Relaxed structures: Ga2TeS

Hydrostatic pressure was applied to Ga2TeS. The atoms and the lattice relaxed at each pressure.

Ga2TeS (P4/mmm), unstable to distortion according to a learned potential, relaxed in LDA (CP2K):
{"group": "P4/mmm", "cell": {"a": 3.891, "c": 5.515}, "sites": [["Ga", "1a", 0, 0, 0], ["Ga", "1d", 0.5, 0.5, 0.5], ["S", "1b", 0, 0, 0.5], ["Te", "1c", 0.5, 0.5, 0]]}

Ga2TeS (P4/mmm), at 1 GPa, relaxed in r2SCAN (VASP):
{"group": "P4/mmm", "cell": {"a": 3.925, "c": 5.561}, "sites": [["Ga", "1a", 0, 0, 0], ["Ga", "1d", 0.5, 0.5, 0.5], ["S", "1b", 0, 0, 0.5], ["Te", "1c", 0.5, 0.5, 0]]}

Ga2TeS (P4/mmm), at 1 GPa, relaxed in LDA (CP2K):
{"group": "P4/mmm", "cell": {"a": 3.873, "c": 5.489}, "sites": [["Ga", "1a", 0, 0, 0], ["Ga", "1d", 0.5, 0.5, 0.5], ["S", "1b", 0, 0, 0.5], ["Te", "1c", 0.5, 0.5, 0]]}

Ga2TeS (P4/mmm), at 2 GPa, relaxed in r2SCAN (VASP):
{"group": "P4/mmm", "cell": {"a": 3.907, "c": 5.534}, "sites": [["Ga", "1a", 0, 0, 0], ["Ga", "1d", 0.5, 0.5, 0.5], ["S", "1b", 0, 0, 0.5], ["Te", "1c", 0.5, 0.5, 0]]}

Ga2TeS (P4/mmm), at 2 GPa, relaxed in LDA (CP2K):
{"group": "P4/mmm", "cell": {"a": 3.856, "c": 5.464}, "sites": [["Ga", "1a", 0, 0, 0], ["Ga", "1d", 0.5, 0.5, 0.5], ["S", "1b", 0, 0, 0.5], ["Te", "1c", 0.5, 0.5, 0]]}

Ga2TeS (P4/mmm), at 3 GPa, relaxed in r2SCAN (VASP):
{"group": "P4/mmm", "cell": {"a": 3.89, "c": 5.51}, "sites": [["Ga", "1a", 0, 0, 0], ["Ga", "1d", 0.5, 0.5, 0.5], ["S", "1b", 0, 0, 0.5], ["Te", "1c", 0.5, 0.5, 0]]}

Ga2TeS (P4/mmm), at 3 GPa, relaxed in PBEsol (VASP):
{"group": "P4/mmm", "cell": {"a": 3.859, "c": 5.474}, "sites": [["Ga", "1a", 0, 0, 0], ["Ga", "1d", 0.5, 0.5, 0.5], ["S", "1b", 0, 0, 0.5], ["Te", "1c", 0.5, 0.5, 0]]}

Ga2TeS (P4/mmm), at 3 GPa, relaxed in LDA (CP2K):
{"group": "P4/mmm", "cell": {"a": 3.841, "c": 5.441}, "sites": [["Ga", "1a", 0, 0, 0], ["Ga", "1d", 0.5, 0.5, 0.5], ["S", "1b", 0, 0, 0.5], ["Te", "1c", 0.5, 0.5, 0]]}

Ga2TeS (P4/mmm), at 4 GPa, relaxed in r2SCAN (VASP):
{"group": "P4/mmm", "cell": {"a": 3.874, "c": 5.487}, "sites": [["Ga", "1a", 0, 0, 0], ["Ga", "1d", 0.5, 0.5, 0.5], ["S", "1b", 0, 0, 0.5], ["Te", "1c", 0.5, 0.5, 0]]}

Ga2TeS (P4/mmm), at 4 GPa, relaxed in LDA (CP2K):
{"group": "P4/mmm", "cell": {"a": 3.826, "c": 5.419}, "sites": [["Ga", "1a", 0, 0, 0], ["Ga", "1d", 0.5, 0.5, 0.5], ["S", "1b", 0, 0, 0.5], ["Te", "1c", 0.5, 0.5, 0]]}
